Relaxed structures: Fe2CoPtNi4

In Fe2CoPtNi4, every Pt atom was replaced by Mn or Pd. Each began in the structure of Fe2CoPtNi4, and the atoms and the lattice relaxed within its symmetry.

Fe2CoPtNi4 (Pmmm), spin-polarized, relaxed in SCAN (VASP):
{"group": "Pmmm", "cell": {"a": 3.588, "b": 3.594, "c": 7.034}, "sites": [["Co", "1d", 0.5, 0, 0.5], ["Fe", "2q", 0, 0, 0.2624], ["Ni", "1b", 0.5, 0, 0], ["Ni", "1g", 0, 0.5, 0.5], ["Ni", "2t", 0.5, 0.5, 0.2568], ["Pt", "1e", 0, 0.5, 0]]}

Fe2CoPdNi4 (Pmmm), spin-polarized, relaxed in PBEsol (Quantum ESPRESSO):
{"group": "Pmmm", "cell": {"a": 3.537, "b": 3.59, "c": 7.05}, "sites": [["Co", "1d", 0.5, 0, 0.5], ["Fe", "2q", 0, 0, 0.2629], ["Ni", "1b", 0.5, 0, 0], ["Ni", "1g", 0, 0.5, 0.5], ["Ni", "2t", 0.5, 0.5, 0.2599], ["Pd", "1e", 0, 0.5, 0]]}

Fe2CoPdNi4 (Pmmm), spin-polarized, relaxed in SCAN (VASP):
{"group": "Pmmm", "cell": {"a": 3.556, "b": 3.597, "c": 7.081}, "sites": [["Co", "1d", 0.5, 0, 0.5], ["Fe", "2q", 0, 0, 0.2627], ["Ni", "1b", 0.5, 0, 0], ["Ni", "1g", 0, 0.5, 0.5], ["Ni", "2t", 0.5, 0.5, 0.2582], ["Pd", "1e", 0, 0.5, 0]]}
